Relaxed structures: Y4C3

Hydrostatic pressure was applied to Y4C3. The atoms and the lattice relaxed at each pressure.

Y4C3 (I-43d), unstable to distortion according to a learned potential, relaxed in HSE06 (VASP):
{"group": "I-43d", "cell": {"a": 7.855}, "sites": [["C", "12b", 0, 0.25, 0.875], ["Y", "16c", 0.0446, 0.4554, 0.5446]]}

Y4C3 (I-43d), unstable to distortion according to a learned potential, relaxed in PBEsol (VASP):
{"group": "I-43d", "cell": {"a": 7.78}, "sites": [["C", "12b", 0, 0.25, 0.875], ["Y", "16c", 0.0475, 0.4525, 0.5475]]}

Y4C3 (I-43d), at 1.5 GPa, relaxed in HSE06 (VASP):
{"group": "I-43d", "cell": {"a": 7.81}, "sites": [["C", "12b", 0, 0.25, 0.875], ["Y", "16c", 0.046, 0.454, 0.546]]}

Y4C3 (I-43d), at 1.5 GPa, relaxed in PBEsol (VASP):
{"group": "I-43d", "cell": {"a": 7.738}, "sites": [["C", "12b", 0, 0.25, 0.875], ["Y", "16c", 0.0488, 0.4512, 0.5488]]}

Y4C3 (I-43d), at 3 GPa, relaxed in HSE06 (VASP):
{"group": "I-43d", "cell": {"a": 7.769}, "sites": [["C", "12b", 0, 0.25, 0.875], ["Y", "16c", 0.0472, 0.4528, 0.5472]]}

Y4C3 (I-43d), at 3 GPa, relaxed in PBEsol (VASP):
{"group": "I-43d", "cell": {"a": 7.698}, "sites": [["C", "12b", 0, 0.25, 0.875], ["Y", "16c", 0.0499, 0.4501, 0.5499]]}

Y4C3 (I-43d), at 3 GPa, relaxed in r2SCAN (VASP):
{"group": "I-43d", "cell": {"a": 7.791}, "sites": [["C", "12b", 0, 0.25, 0.875], ["Y", "16c", 0.0476, 0.4524, 0.5476]]}

Y4C3 (I-43d), at 4.5 GPa, relaxed in HSE06 (VASP):
{"group": "I-43d", "cell": {"a": 7.731}, "sites": [["C", "12b", 0, 0.25, 0.875], ["Y", "16c", 0.0483, 0.4517, 0.5483]]}

Y4C3 (I-43d), at 4.5 GPa, relaxed in PBEsol (VASP):
{"group": "I-43d", "cell": {"a": 7.661}, "sites": [["C", "12b", 0, 0.25, 0.875], ["Y", "16c", 0.051, 0.449, 0.551]]}

Y4C3 (I-43d), at 4.5 GPa, relaxed in r2SCAN (VASP):
{"group": "I-43d", "cell": {"a": 7.753}, "sites": [["C", "12b", 0, 0.25, 0.875], ["Y", "16c", 0.0487, 0.4513, 0.5487]]}
